Relaxed structures: PdNiGe2

Films of PdNiGe2 with (010) faces were cut to different thicknesses. Each has the bulk's composition, and bare surfaces. Indices refer to the conventional cell of the ordered crystal (P21/m). The in-plane lattice was held at the bulk's, and all atoms relaxed.

PdNiGe2 (P21/m), relaxed in PBEsol (GPAW):
{"group": "P2_1/m", "cell": {"a": 5.557, "b": 3.492, "c": 5.983, "beta": 90.32}, "sites": [["Ge", "2e", 0.2076, 0.75, 0.581], ["Ge", "2e", 0.3294, 0.25, 0.0872], ["Ni", "2e", 0.4925, 0.25, 0.6889], ["Pd", "2e", 0.0034, 0.75, 0.193]]}

The (010) surface of PdNiGe2 (P21/m), 3.5 Å film, relaxed in PBEsol (GPAW):
8
Lattice="5.9835 -0.0005 0 -0.031 5.5582 0 0 0 14.7426" pbc="T T F"
Ge -0.006 1.52 6.034
Ge 2.967 4.03 6.048
Pd 1.494 0 7.367
Pd 4.49 0 7.375
Ni 1.47 2.779 7.378
Ni 4.482 2.779 7.364
Ge 2.986 1.528 8.694
Ge 5.959 4.038 8.709

The (010) surface of PdNiGe2 (P21/m), 5.2 Å film, relaxed in PBEsol (GPAW):
12
Lattice="5.9835 -0.0005 0 -0.031 5.5582 0 0 0 16.4851" pbc="T T F"
Pd 4.794 5.489 6.528
Ge 0.338 1.897 6.597
Ge 2.563 4.38 6.587
Ni 4.133 2.727 6.876
Pd 1.172 0.089 8.243
Ge 3.454 1.019 8.243
Ni 1.868 2.787 8.243
Ge 5.562 3.86 8.243
Ni 4.133 2.727 9.609
Ge 0.338 1.897 9.889
Ge 2.563 4.38 9.899
Pd 4.794 5.489 9.957

The (010) surface of PdNiGe2 (P21/m), 7.0 Å film, relaxed in PBEsol (GPAW):
16
Lattice="5.9835 -0.0005 0 -0.031 5.5582 0 0 0 18.2277" pbc="T T F"
Ge 0.355 1.92 6.538
Ge 2.533 4.405 6.527
Pd 4.762 5.508 6.589
Ni 4.127 2.742 6.781
Pd 1.166 0.053 8.176
Ni 1.835 2.822 8.218
Ge 3.463 1.134 8.272
Ge 5.481 3.792 8.286
Ge 0.471 1.766 9.942
Ni 4.118 2.736 10.01
Ge 2.49 4.424 9.955
Pd 4.786 5.504 10.052
Ni 1.826 2.815 11.447
Pd 1.191 0.05 11.639
Ge 3.419 1.153 11.701
Ge 5.597 3.638 11.69
